Relaxed structures: Ni2VPO7

One point defect at a time was put into Ni2VPO7: Ni vacancy; V-on-Ni antisite. The perfect cell has 33 atoms. Its lattice was held, and the atoms relaxed.

Ni2VPO7 (Cm), spin-polarized, relaxed in PBEsol:
{"group": "Cm", "cell": {"a": 6.213, "b": 8.281, "c": 4.72, "beta": 101.9}, "sites": [["Ni", "4b", 0.0003, 0.1838, 0.9981], ["O", "2a", 0.0286, 0.5, 0.5424], ["O", "2a", 0.1259, 0, 0.2322], ["O", "2a", 0.4235, 0.5, 0.6757], ["O", "4b", 0.2337, 0.3452, 0.2217], ["O", "4b", 0.2608, 0.1761, 0.79], ["P", "2a", 0.2297, 0.5, 0.4012], ["V", "2a", 0.2524, 0, 0.5959]]}

Ni2VPO7 (Cm), spin-polarized, relaxed in r2SCAN+rVV10:
{"group": "Cm", "cell": {"a": 6.252, "b": 8.296, "c": 4.706, "beta": 101.94}, "sites": [["Ni", "4b", 0.4994, 0.3142, 0.9983], ["O", "2a", 0.0303, 0.5, 0.545], ["O", "2a", 0.1283, 0, 0.2344], ["O", "2a", 0.4218, 0.5, 0.6755], ["O", "4b", 0.2328, 0.347, 0.2228], ["O", "4b", 0.2599, 0.1754, 0.7855], ["P", "2a", 0.23, 0.5, 0.404], ["V", "2a", 0.2552, 0, 0.5948]]}

A neutral Ni vacancy in Ni2VPO7 (Cm), 33-atom cell, spin-polarized, relaxed in HSE06:
32
Lattice="-5.3103 0 -4.6029 -4.1321 -4.2011 4.6183 -4.1321 4.2011 4.6183" pbc="T T T"
O -4.975 0.084 -3.139
P -3.966 -0.033 -1.95
O -6.906 -0.011 -1.244
O -4.365 -1.159 -0.966
O -7.951 2.911 -0.954
Ni -9.443 -2.645 0.045
Ni -6.272 -1.431 -0.002
O -8.347 -1.254 0.867
O -8.793 1.413 1.179
O -6.298 -0.018 1.54
V -8.425 0.007 1.934
V -2.162 0.078 1.853
O -6.813 3.614 1.93
O -3.918 -0.057 2.057
O -10.061 -0.405 2.667
P -5.315 0.066 2.714
P -11.521 -0.045 2.919
O -7.812 -2.915 3.303
O -5.425 1.354 3.515
O -5.439 -1.189 3.641
O -7.762 0.004 3.628
O -11.661 1.241 3.739
Ni -7.078 -1.434 4.572
Ni -7.239 1.616 4.642
Ni -4.215 2.801 4.617
O -5.913 2.876 5.533
O -6.019 -2.64 5.616
O -8.64 -1.486 5.578
O -9.22 1.321 5.619
O -6.888 0.152 6.141
V -9.247 -0.16 6.396
O -8.891 -0.001 8.143

A neutral Ni vacancy in Ni2VPO7 (Cm), 33-atom cell, spin-polarized, relaxed in PBEsol:
32
Lattice="-5.2446 0 -4.6135 -4.0752 -4.1406 4.6224 -4.0752 4.1406 4.6224" pbc="T T T"
O -5.013 0.083 -3.118
P -3.933 -0.017 -1.949
O -6.793 -0.056 -1.167
O -4.309 -1.16 -0.961
O -7.878 2.77 -0.998
Ni -9.305 -2.617 0.017
Ni -6.213 -1.428 0.027
O -8.171 -1.322 0.841
O -8.726 1.393 1.168
O -6.221 0.003 1.523
V -8.289 -0.012 1.926
V -2.042 0.09 1.883
O -6.757 3.599 1.863
O -3.826 0.063 2.034
O -9.918 -0.49 2.638
P -5.221 0.096 2.704
P -11.376 -0.116 2.917
O -7.737 -2.818 3.295
O -5.408 1.402 3.505
O -5.302 -1.169 3.625
O -7.661 0.052 3.644
O -11.502 1.178 3.759
Ni -6.966 -1.406 4.593
Ni -4.215 2.711 4.614
Ni -7.193 1.597 4.651
O -5.888 2.788 5.549
O -5.825 -2.55 5.605
O -8.513 -1.491 5.598
O -9.05 1.39 5.598
O -6.823 0.15 6.14
V -9.099 -0.127 6.405
O -8.799 0.031 8.174

A neutral Ni vacancy in Ni2VPO7 (Cm), 33-atom cell, spin-polarized, relaxed in r2SCAN:
32
Lattice="-5.2892 0 -4.6079 -4.1145 -4.1686 4.6221 -4.1145 4.1686 4.6221" pbc="T T T"
O -5.015 0.088 -3.121
P -3.964 -0.026 -1.952
O -6.863 -0.019 -1.18
O -4.347 -1.152 -0.96
O -7.941 2.838 -0.991
Ni -9.4 -2.622 0.023
Ni -6.264 -1.434 0.023
O -8.263 -1.3 0.856
O -8.78 1.404 1.18
O -6.266 -0.002 1.542
V -8.375 -0.009 1.937
V -2.095 0.091 1.883
O -6.823 3.592 1.881
O -3.875 0.012 2.042
O -10.016 -0.462 2.653
P -5.268 0.09 2.708
P -11.474 -0.088 2.907
O -7.771 -2.87 3.292
O -5.423 1.383 3.512
O -5.37 -1.165 3.635
O -7.739 0.037 3.642
O -11.611 1.201 3.736
Ni -7.039 -1.418 4.591
Ni -4.234 2.748 4.617
Ni -7.241 1.615 4.656
O -5.926 -2.588 5.619
O -8.605 -1.502 5.595
O -9.163 1.36 5.614
O -5.916 2.822 5.56
O -6.86 0.142 6.128
V -9.219 -0.15 6.4
O -8.887 0.02 8.156

A neutral Ni vacancy in Ni2VPO7 (Cm), 33-atom cell, spin-polarized, relaxed in r2SCAN+rVV10:
32
Lattice="-5.2797 0 -4.6022 -4.0975 -4.1479 4.6053 -4.0975 4.1479 4.6053" pbc="T T T"
O -5.018 0.092 -3.114
P -3.958 -0.023 -1.954
O -6.845 0 -1.165
O -4.34 -1.143 -0.955
O -7.928 2.805 -1.002
Ni -9.373 -2.604 0.001
Ni -6.245 -1.429 0.017
O -8.229 -1.298 0.838
O -8.766 1.403 1.175
O -6.247 0.011 1.526
V -8.346 -0.01 1.923
V -2.072 0.1 1.886
O -6.812 3.562 1.853
O -3.855 0.023 2.023
O -9.981 -0.489 2.635
P -5.246 0.099 2.689
P -11.436 -0.103 2.883
O -7.733 -2.846 3.264
O -5.406 1.389 3.496
O -5.345 -1.157 3.614
O -7.717 0.042 3.626
O -11.569 1.188 3.71
Ni -7.01 -1.41 4.57
Ni -7.22 1.613 4.644
Ni -4.225 2.729 4.602
O -5.895 -2.564 5.597
O -8.576 -1.509 5.567
O -9.131 1.358 5.595
O -5.893 2.8 5.555
O -6.83 0.134 6.099
V -9.191 -0.157 6.372
O -8.865 0.018 8.124

A neutral V-on-Ni antisite in Ni2VPO7 (Cm), 33-atom cell, spin-polarized, relaxed in HSE06:
33
Lattice="-5.3103 0 -4.6029 -4.1321 -4.2011 4.6183 -4.1321 4.2011 4.6183" pbc="T T T"
O -5.101 -0.116 -3.08
P -4.212 -0.125 -1.807
O -6.78 0.032 -1.105
O -4.501 -1.369 -0.961
O -4.361 1.17 -1.006
Ni -9.352 -2.781 0.021
Ni -6.367 -1.621 0.034
V -6.271 1.608 -0.026
Ni -9.783 2.379 0.404
O -7.975 1.598 0.699
O -8.239 -1.407 0.887
O -2.2 -1.326 1.033
O -4.967 2.675 1.014
O -6.092 0.036 1.512
V -8.21 0.066 1.784
O -10.02 0.672 1.802
V -2.14 0.093 1.907
O -6.897 3.98 2.299
O -3.825 0.284 2.367
P -11.239 0.134 2.599
P -5.27 0.058 2.842
O -10.917 -1.172 3.267
O -7.98 -0.028 3.497
O -5.406 -1.258 3.584
O -11.646 1.232 3.598
O -5.62 1.28 3.69
Ni -7.254 -1.54 4.579
Ni -7.461 1.48 4.675
O -5.983 -2.802 5.536
O -9.24 1.333 5.768
O -7.033 -0.029 6.103
V -9.279 -0.128 6.606
O -8.702 -0.205 8.191

A neutral V-on-Ni antisite in Ni2VPO7 (Cm), 33-atom cell, spin-polarized, relaxed in PBEsol (doubtful):
33
Lattice="-5.2446 0 -4.6135 -4.0752 -4.1406 4.6224 -4.0752 4.1406 4.6224" pbc="T T T"
O -5.125 -0.119 -3.068
P -4.161 -0.17 -1.823
O -4.453 -1.452 -1.016
O -6.673 0.047 -1.006
O -4.313 1.122 -0.99
Ni -9.282 -2.683 -0.011
V -6.205 1.612 -0.01
Ni -6.262 -1.618 0.063
O -7.875 1.612 0.682
O -4.923 2.558 0.88
O -8.126 -1.408 0.98
O -5.024 -2.788 1.113
O -2.255 -1.345 1.051
O -6.004 0.091 1.506
V -8.089 0.083 1.79
O -9.885 0.644 1.805
V -2.009 0.099 1.905
O -6.829 3.894 2.216
O -3.717 0.438 2.397
P -11.105 0.12 2.625
P -5.142 0.116 2.845
O -10.742 -1.214 3.292
O -7.859 -0.105 3.481
O -5.26 -1.23 3.557
O -11.499 1.216 3.637
O -5.589 1.322 3.7
Ni -7.154 -1.598 4.535
Ni -7.387 1.433 4.692
Ni -4.484 2.447 4.955
O -5.87 -2.72 5.474
O -6.967 -0.089 6.145
V -9.099 -0.13 6.604
O -8.593 -0.183 8.243

A neutral V-on-Ni antisite in Ni2VPO7 (Cm), 33-atom cell, spin-polarized, relaxed in r2SCAN:
33
Lattice="-5.2892 0 -4.6079 -4.1145 -4.1686 4.6221 -4.1145 4.1686 4.6221" pbc="T T T"
O -5.113 -0.109 -3.076
P -4.181 -0.133 -1.823
O -6.736 0.019 -1.062
O -4.482 -1.384 -0.984
O -4.317 1.163 -1.018
Ni -9.342 -2.751 0.011
V -6.246 1.6 -0.021
Ni -6.332 -1.608 0.051
O -7.95 1.615 0.693
O -8.217 -1.411 0.901
O -2.218 -1.331 1.021
O -4.916 2.596 1.015
O -5.088 -2.82 1.129
O -6.064 0.031 1.515
V -8.182 0.073 1.791
O -9.991 0.695 1.791
V -2.094 0.096 1.915
O -6.868 3.926 2.252
O -3.792 0.314 2.394
P -11.2 0.145 2.603
P -5.235 0.061 2.846
O -10.859 -1.16 3.266
O -7.963 -0.043 3.52
O -5.372 -1.262 3.584
O -11.615 1.244 3.602
O -5.62 1.279 3.693
Ni -7.225 -1.553 4.576
Ni -7.445 1.466 4.68
Ni -4.48 2.378 4.997
O -5.939 -2.748 5.529
O -7.023 -0.032 6.114
V -9.202 -0.136 6.604
O -8.661 -0.219 8.228

A neutral V-on-Ni antisite in Ni2VPO7 (Cm), 33-atom cell, spin-polarized, relaxed in r2SCAN+rVV10:
33
Lattice="-5.2797 0 -4.6022 -4.0975 -4.1479 4.6053 -4.0975 4.1479 4.6053" pbc="T T T"
O -5.115 -0.108 -3.076
P -4.173 -0.139 -1.829
O -6.717 0.014 -1.057
O -4.477 -1.391 -0.994
O -4.301 1.156 -1.022
Ni -9.323 -2.725 -0.007
V -6.222 1.593 -0.027
Ni -6.315 -1.605 0.051
O -7.927 1.615 0.684
O -8.193 -1.409 0.899
O -2.224 -1.325 1.016
O -4.89 2.569 1.008
O -5.073 -2.798 1.128
O -6.041 0.029 1.5
V -8.158 0.079 1.782
O -9.964 0.7 1.766
V -2.073 0.098 1.91
O -6.848 3.892 2.22
O -3.77 0.333 2.389
P -11.167 0.145 2.582
P -5.211 0.066 2.83
O -10.815 -1.158 3.243
O -7.946 -0.046 3.508
O -5.342 -1.26 3.566
O -11.583 1.242 3.579
O -5.611 1.28 3.674
Ni -7.196 -1.552 4.551
Ni -7.423 1.46 4.661
Ni -4.466 2.367 4.976
O -5.909 -2.722 5.507
O -7.001 -0.038 6.091
V -9.161 -0.14 6.577
O -8.631 -0.221 8.203
